NbPd (P4/nmm)

NbPd was modelled from TaPd (P4/nmm) by replacing Ta by Nb.

Method
r2SCAN: meta-GGA DFT (our DFT code), gave the structure
HSE06: hybrid DFT (our DFT code), relaxed for itself
PBEsol: plane-wave DFT (our DFT code), relaxed for itself
HSE12+SOC: hybrid DFT (our DFT code), at the r2SCAN geometry

Computing times, on virtual CPUs of a shared AMD EPYC server
Method | k-points | One run
r2SCAN (our DFT code) | 11×11×6 | 40 s on 1 CPU
r2SCAN (VASP) | 11×11×6 | not given
PBEsol (our DFT code) | 11×11×6 | 19 s on 1 CPU
MVS (VASP) | 11×11×6 | not given
revTPSS (VASP) | 11×11×6 | not given
HSE12+SOC (our DFT code) | 10×10×6 | 8.5 min on 16 CPUs
HSE06 (our DFT code) | 10×10×6 | 85 s on 4 CPUs
RPA@r2SCAN (VASP) | n/a | not given
PBEsol+DMFT (w2dynamics) | 16×16×10 | not given
One run is the wall time to compute the 4-atom cell from scratch, at fixed geometry with those k-points, plus any analysis of its bands, orbitals and charges, which differs between methods. The RPA's time for a cell covers about twenty starts of its program, on the primitive cell and several k-meshes, which count as one run. DMFT's k-points and times are for primitive cells, which can have fewer atoms, and one run covers its bands and all the iterations of its loop.

HSE06 tends to make a metal's bands too wide and its moments too large, so a GGA is often nearer to measurement. HSE12+SOC tends to make a metal's bands too wide and its moments too large, so a GGA is often nearer to measurement. HSE12 is a refit of the screened hybrid HSE06, with more exact exchange. The density of states is a broadened average over interpolated bands, and can be 20% or more from the value at the Fermi level itself.

Structure
The crystal is tetragonal (P4/nmm). Its primitive cell in extended XYZ format, in Å:
4
Lattice="3.3106 0 0 0 3.3106 0 0 0 6.038" pbc="T T T"
Pd 1.655 0 3.81
Pd 0 1.655 2.228
Nb 1.655 0 0.874
Nb 0 1.655 5.164

Properties
Method | Formation energy (eV/atom) | Volume per atom (Å³) | Density of states within 0.4 eV of E_F (states/eV per atom)
r2SCAN | −0.300 | 16.54 | 0.76
HSE06 | −0.395 | 16.39 | 0.60
PBEsol | −0.291 | 16.17 | 0.79
HSE12+SOC | n/a | n/a | 0.53

It has no band gap in r2SCAN, and the states at the Fermi level are mainly Nb d. It has none in HSE12+SOC or HSE06 either. Dynamical mean-field theory (PBEsol+DMFT in w2dynamics; U = 3 eV and J = 0.48 eV on Nb d; U = 5.1 eV and J = 0.7 eV on Pd d) describes the paramagnet at 600 K. Such results depend on U and J. The paramagnet is a Fermi liquid. It has a mass enhancement of 1.1 and no large unscreened d moment.

Stability
At 0 K, PBEsol finds it unstable against strain. The RPA's numerical error is about 5 meV per atom in a crystal with a clear gap and 15 in one without, or at times three times that, so it doesn't resolve smaller differences. In RPA@r2SCAN (VASP), at the r2SCAN geometry, this crystal's formation energy from the elements is −0.329 eV/atom.